Computed properties of Co2PI (P-6m2)

Co2PI was modelled from Fe2PI (P-6m2; itself made from FeTe by substitution) by replacing Fe by Co.

How was it computed?
The geometry is from PBE (VASP, 500 eV cutoff) under symmetry constraints. Single-point runs followed with SCAN (GPAW). Values from the machine-learned potential PET-OMat-S and revPBE (Quantum ESPRESSO) follow a separate relaxation.

Computing times, on virtual CPUs of a shared server
Method | k-points | One run
PBE (VASP) | 12×12×6 | not given
revPBE (Quantum ESPRESSO) | 12×12×6 | 1.9 min on 1 CPU
SCAN (GPAW) | 12×12×6 | not given
HSEsol (VASP) | 7×7×4 | not given
PET-OMat-S | n/a | under 1 s on 1 CPU
One run is the wall time to compute the 4-atom cell from scratch, at fixed geometry with those k-points, plus any analysis of its bands, orbitals and charges, which differs between methods.

A machine-learned potential finds that this structure, once disturbed, distorts and gains at least 159 meV per atom. The density of states is a broadened average over interpolated bands, and can be 20% or more from the value at the Fermi level itself. The properties listed below are for a state with no moment on Co. The formation energy's elemental references include the I2 molecule and orthorhombic P. The Fermi velocity is from interpolated bands, which at times puts it 10 to 20% too low.

Where are the atoms?
{"space_group": "P-6m2 (No. 187)", "abc_angstrom": [3.389, 3.389, 6.428], "angles": [90, 90, 120], "sites": [["P", "1f", 0.6667, 0.3333, 0.5], ["Co", "2g", 0, 0, 0.3164], ["I", "1c", 0.3333, 0.6667, 0]]}

What does the calculation predict?
Formation energy (eV/atom): PBE gives 0.033, PET-OMat-S gives −0.001, revPBE gives 0.153
Volume per atom (Å³): PBE gives 15.99, PET-OMat-S gives 15.92, revPBE gives 16.34
Bulk modulus (GPa): PET-OMat-S gives 99
Density of states at E_F (states/eV per atom): PBE gives 0.81, SCAN gives 0.65, revPBE gives 0.82
Mean Fermi velocity (10⁵ m/s): PBE gives 2.9, SCAN gives 3.3, revPBE gives 2.9

It has no band gap in PBE, and the states at the Fermi level are mainly Co d.

What is known of its stability?
At 0 K, PET-OMat-S finds it unstable, with imaginary vibration in a supercell of 16 atoms (down to 46i cm⁻¹). In PBE it is unstable against its elements.